Computed properties of EuSrAu2As2 (P-3m1)

EuSrAu2As2 was derived from EuSrAg2As2 (P-3m1; itself made from EuAgAs by substitution) by replacing Ag by Au.

PBEsol: plane-wave DFT (VASP), gave the structure
PET-OMat-S: machine-learned potential, relaxed for itself
rSCAN: meta-GGA DFT (VASP), at the PBEsol geometry

Computing times, on virtual CPUs of a shared server
Method | k-points | One run
PBEsol (VASP) | 10×10×5 | 3 min on 16 CPUs
rSCAN (VASP) | 10×10×5 | 18 min on 6 CPUs
PET-OMat-S | n/a | under 1 s on 1 CPU
One run is the wall time to compute the 6-atom cell from scratch, at fixed geometry with those k-points, plus any analysis of its bands, orbitals and charges, which differs between methods.

The density of states is a broadened average over interpolated bands, and can be 20% or more from the value at the Fermi level itself. The orbitals' densities at the program's own Fermi level add up to more than the PBEsol density of states. Two such values in three are over 10% too low, and some by half. PBEsol: Without U the 4f levels lie too near the Fermi level. rSCAN: Without U the 4f levels lie too near the Fermi level. The spins were started parallel, and another order may lie lower. A review of the runs doubts the density of states, as the average over energy may be centred away from the program's own Fermi level.

Property | Method and value
Formation energy (eV/atom) | PBEsol gives −0.945, PET-OMat-S gives −0.931
Spin moment per atom (μB) | PBEsol gives 1.16, rSCAN gives 1.16
Volume per atom (Å³) | PBEsol gives 23.30, PET-OMat-S gives 24.80
Bulk modulus (GPa) | PET-OMat-S gives 57
Density of states within 0.4 eV of E_F (states/eV per atom) | PBEsol gives 0.85, rSCAN gives 0.60

It has no band gap in PBEsol.

At 0 K, PET-OMat-S finds no imaginary vibration in a supercell of 48 atoms.

The crystal is trigonal (P-3m1). Its primitive cell in POSCAR format:
EuSrAu2As2
1.0
4.4314 0 0
-2.2157 3.8377 0
0 0 8.2208
As Sr Au Eu
2 1 2 1
Direct
0.6667 0.3333 0.7418
0.3333 0.6667 0.2582
0 0 0
0.3333 0.6667 0.7376
0.6667 0.3333 0.2624
0 0 0.5